Relaxed structures: Hf3TiC2N2

One point defect at a time was put into Hf3TiC2N2: C vacancy (next to 5 Hf and 1 Ti); N vacancy (next to 2 Hf and 4 Ti); C-on-N antisite (next to 5 Hf and 1 Ti). The perfect cell has 32 atoms. Its lattice was held, and the atoms relaxed.

A neutral C vacancy (next to 5 Hf and 1 Ti) in Hf3TiC2N2 (P4mm), 32-atom cell, relaxed in PBE:
{"group": "I4mm", "cell": {"a": 6.436, "c": 18.111}, "sites": [["C", "2a", 0, 0, 0.6294], ["C", "4b", 0, 0.5, 0.1297], ["C", "8c", 0.2487, 0.2487, 0.9984], ["Hf", "2a", 0, 0, 0.4995], ["Hf", "2a", 0, 0, 0.9949], ["Hf", "4b", 0, 0.5, 0.0033], ["Hf", "8c", 0.2444, 0.2444, 0.6291], ["Hf", "8c", 0.249, 0.249, 0.372], ["N", "2a", 0, 0, 0.3711], ["N", "2a", 0, 0, 0.872], ["N", "4b", 0, 0.5, 0.3699], ["N", "8c", 0.248, 0.248, 0.2506], ["Ti", "2a", 0, 0, 0.2551], ["Ti", "2a", 0, 0, 0.7502], ["Ti", "4b", 0, 0.5, 0.2456]]}

A neutral N vacancy (next to 2 Hf and 4 Ti) in Hf3TiC2N2 (P4mm), 32-atom cell, relaxed in PBE:
{"group": "I4mm", "cell": {"a": 6.436, "c": 18.111}, "sites": [["C", "2a", 0, 0, 0.2508], ["C", "2a", 0, 0, 0.7462], ["C", "4b", 0, 0.5, 0.2478], ["C", "8c", 0.2492, 0.2492, 0.3808], ["Hf", "2a", 0, 0, 0.1249], ["Hf", "2a", 0, 0, 0.3762], ["Hf", "2a", 0, 0, 0.6249], ["Hf", "2a", 0, 0, 0.8754], ["Hf", "4b", 0, 0.5, 0.122], ["Hf", "4b", 0, 0.5, 0.3794], ["Hf", "8c", 0.2498, 0.2498, 0.7514], ["N", "2a", 0, 0, 0.0002], ["N", "4b", 0, 0.5, 0.0014], ["N", "8c", 0.2487, 0.2487, 0.6199], ["Ti", "8c", 0.2325, 0.2325, 0.9977]]}

A neutral C-on-N antisite (next to 5 Hf and 1 Ti) in Hf3TiC2N2 (P4mm), 32-atom cell, relaxed in PBE:
{"group": "I4mm", "cell": {"a": 6.436, "c": 18.111}, "sites": [["C", "2a", 0, 0, 0.1305], ["C", "2a", 0, 0, 0.3697], ["C", "2a", 0, 0, 0.6308], ["C", "4b", 0, 0.5, 0.1304], ["C", "8c", 0.2494, 0.2494, 0.9984], ["Hf", "2a", 0, 0, 0.0016], ["Hf", "2a", 0, 0, 0.501], ["Hf", "4b", 0, 0.5, 0.0022], ["Hf", "8c", 0.249, 0.249, 0.3724], ["Hf", "8c", 0.2497, 0.2497, 0.1289], ["N", "2a", 0, 0, 0.87], ["N", "4b", 0, 0.5, 0.3698], ["N", "8c", 0.2482, 0.2482, 0.7508], ["Ti", "2a", 0, 0, 0.2492], ["Ti", "2a", 0, 0, 0.7468], ["Ti", "4b", 0, 0.5, 0.2466]]}
